Crystal record: Y2TaNbN4O2 (Pm)

This crystal was derived from YNbN2O (Pmc21) by replacing 50% of the Nb by Ta in an ordered pattern.

How was it computed?
The geometry is from HSE06 (our DFT code, 420 eV cutoff) under symmetry constraints. Values from r2SCAN (our DFT code) and the hybrid HSE12+SOC (our DFT code) follow a separate relaxation.

Computing times, on virtual CPUs of a shared AMD EPYC server
Method | k-points | One run
HSE06 (our DFT code) | 4×3×3 | 65 s on 1 CPU
r2SCAN (our DFT code) | 7×4×5 | 65 s on 1 CPU
LAK (VASP) | 7×4×5 | not given
rMGGAC (VASP) | 7×4×5 | not given
HSE12+SOC (our DFT code) | 4×3×3 | 4.1 min on 2 CPUs
PBEsol+DMFT (w2dynamics) | 10×6×6 | not given
One run is the wall time to compute the 10-atom cell from scratch, at fixed geometry with those k-points, plus any analysis of its bands, orbitals and charges, which differs between methods. Semilocal runs correct the energies, forces and stresses of HSE06 (our DFT code) and HSE12+SOC (our DFT code) for a coarse k-mesh, and a single run's time leaves them out. DMFT's k-points and times are for primitive cells, which can have fewer atoms, and one run covers its bands and all the iterations of its loop.

HSE12 is a refit of the screened hybrid HSE06, with more exact exchange. The HSE06 k-mesh is coarse, which can put its gap about 0.05 eV off.

Where are the atoms?
The crystal is monoclinic (Pm). Its primitive cell in extended XYZ format, in Å:
10
Lattice="3.6407 0 0 0 6.1436 -0.014 0 -0.0132 5.7828" pbc="T T T"
N 0 1.275 3.482
N 0 4.85 0.588
N 1.82 2.482 5.167
N 1.82 3.656 2.279
O 1.82 0.646 1.585
O 1.82 5.515 4.488
Y 0 0.936 5.764
Y 0 5.166 2.871
Ta 1.82 1.956 3.122
Nb 1.82 4.17 0.232

What does the calculation predict?
Property | HSE06 | r2SCAN | HSE12+SOC
Band gap (eV) | 3.40 | 2.57 | 3.75
Formation energy (eV/atom) | −2.008 | −2.158 | n/a
Volume per atom (Å³) | 12.93 | 13.03 | 12.87
Bulk modulus (GPa) | 182 | 181 | 186
Harmonic-mean hole mass (m_e) | 0.88 | 0.93 | 0.87
Shear modulus (GPa) | 73 | 72 | 75

In HSE06 the gap is indirect. The machine-learned potential MACE-MPA-0 disagrees on the bulk modulus, giving 116 GPa. Dynamical mean-field theory (PBEsol+DMFT in w2dynamics; U = 3.1 eV and J = 0.48 eV on Nb d; a static U of 6 eV on N p and 8 eV on O p) describes the paramagnet at 600 K. Such results depend on U and J, and a gap is typically 0.6 eV off. The paramagnet is an insulator, whose states are 3% Nb d just below the gap and 54% just above. It has a gap of about 3.0 eV and no large unscreened d moment.

What is known of its stability?
At 0 K, PBEsol in our DFT code finds no imaginary vibration at the zone centre.